Relaxed structures: Sn4P5N3

In Sn4P5N3, every Sn atom was replaced by Ge or Pb. Each began in the structure of Sn4P5N3, and the atoms and the lattice relaxed within its symmetry.

Sn4P5N3 (R3), relaxed in OFR2 (VASP):
{"group": "R3", "cell": {"a": 8.373, "c": 10.006}, "sites": [["N", "9b", 0.0563, 0.7809, 0.8611], ["P", "3a", 0, 0, 0.4008], ["P", "3a", 0, 0, 0.6112], ["P", "9b", 0.1026, 0.3856, 0.8037], ["Sn", "3a", 0, 0, 0.9809], ["Sn", "9b", 0.0004, 0.5376, 0.0042]]}

Ge4P5N3 (R3), unstable to distortion according to a learned potential, relaxed in OFR2 (VASP):
{"group": "R3", "cell": {"a": 7.856, "c": 9.444}, "sites": [["Ge", "3a", 0, 0, 0.987], ["Ge", "9b", 0.133, 0.7983, 0.3395], ["N", "9b", 0.0484, 0.7714, 0.8598], ["P", "3a", 0, 0, 0.3935], ["P", "3a", 0, 0, 0.6152], ["P", "9b", 0.1024, 0.3912, 0.8021]]}

Pb4P5N3 (R3), relaxed in PBEsol (VASP):
{"group": "R3", "cell": {"a": 9.581, "c": 9.35}, "sites": [["N", "9b", 0.0218, 0.6009, 0.5517], ["P", "3a", 0, 0, 0.2913], ["P", "3a", 0, 0, 0.5272], ["P", "9b", 0.1786, 0.4327, 0.8413], ["Pb", "3a", 0, 0, 0.9467], ["Pb", "9b", 0.1556, 0.782, 0.352]]}

Pb4P5N3 (R3), relaxed in OFR2 (VASP):
{"group": "R3", "cell": {"a": 9.634, "c": 9.38}, "sites": [["N", "9b", 0.0223, 0.6002, 0.5515], ["P", "3a", 0, 0, 0.2919], ["P", "3a", 0, 0, 0.5276], ["P", "9b", 0.1785, 0.4332, 0.842], ["Pb", "3a", 0, 0, 0.9475], ["Pb", "9b", 0.1532, 0.7789, 0.3508]]}

Ge4P5N3 (R3), held on the lattice of Sn4P5N3, relaxed in r2SCAN (VASP):
{"group": "R3", "cell": {"a": 8.382, "c": 10.052}, "sites": [["Ge", "3a", 0, 0, 0.0227], ["Ge", "9b", 0.1739, 0.8217, 0.3629], ["N", "9b", 0.0297, 0.7415, 0.8283], ["P", "3a", 0, 0, 0.39], ["P", "3a", 0, 0, 0.601], ["P", "9b", 0.1324, 0.3827, 0.8043]]}

Ge4P5N3 (R3), held on the lattice of Sn4P5N3, relaxed in PBEsol (VASP):
{"group": "R3", "cell": {"a": 8.375, "c": 9.969}, "sites": [["Ge", "3a", 0, 0, 0.0168], ["Ge", "9b", 0.1594, 0.8098, 0.3587], ["N", "9b", 0.0364, 0.7437, 0.8354], ["P", "3a", 0, 0, 0.3857], ["P", "3a", 0, 0, 0.6011], ["P", "9b", 0.1252, 0.3838, 0.8047]]}

Ge4P5N3 (R3), held on the lattice of Sn4P5N3, relaxed in OFR2 (VASP):
{"group": "R3", "cell": {"a": 8.372, "c": 10.008}, "sites": [["Ge", "3a", 0, 0, 0.0153], ["Ge", "9b", 0.1636, 0.8133, 0.3595], ["N", "9b", 0.0342, 0.7447, 0.8351], ["P", "3a", 0, 0, 0.3878], ["P", "3a", 0, 0, 0.6018], ["P", "9b", 0.1262, 0.3839, 0.8037]]}
